Relaxed structures: ScAlN2

One point defect at a time was put into ScAlN2: Sc vacancy; Al vacancy; H interstitial. The perfect cell has 32 atoms. Its lattice was held, and the atoms relaxed.

A neutral Sc vacancy in ScAlN2 (P-4m2), 32-atom cell, spin-polarized, relaxed in PBE (GPAW):
{"group": "I-42m", "cell": {"a": 9.278, "c": 9.358}, "sites": [["Al", "16j", 0.0047, 0.2514, 0.2589], ["N", "8i", 0.1284, 0.1284, 0.8379], ["N", "8i", 0.1324, 0.1324, 0.3732], ["N", "16j", 0.1217, 0.3735, 0.1376], ["Sc", "2b", 0, 0, 0.5], ["Sc", "4c", 0, 0.5, 0], ["Sc", "8i", 0.2376, 0.2376, 0.003]]}

A neutral Al vacancy in ScAlN2 (P-4m2), 32-atom cell, spin-polarized, relaxed in PBE (GPAW):
{"group": "I-42m", "cell": {"a": 9.278, "c": 9.358}, "sites": [["Al", "2b", 0, 0, 0.5], ["Al", "4c", 0, 0.5, 0], ["Al", "8i", 0.238, 0.238, 0.5035], ["N", "8i", 0.1189, 0.1189, 0.3847], ["N", "8i", 0.1566, 0.1566, 0.8688], ["N", "16j", 0.1201, 0.372, 0.6118], ["Sc", "16j", 0.0039, 0.2522, 0.2481]]}
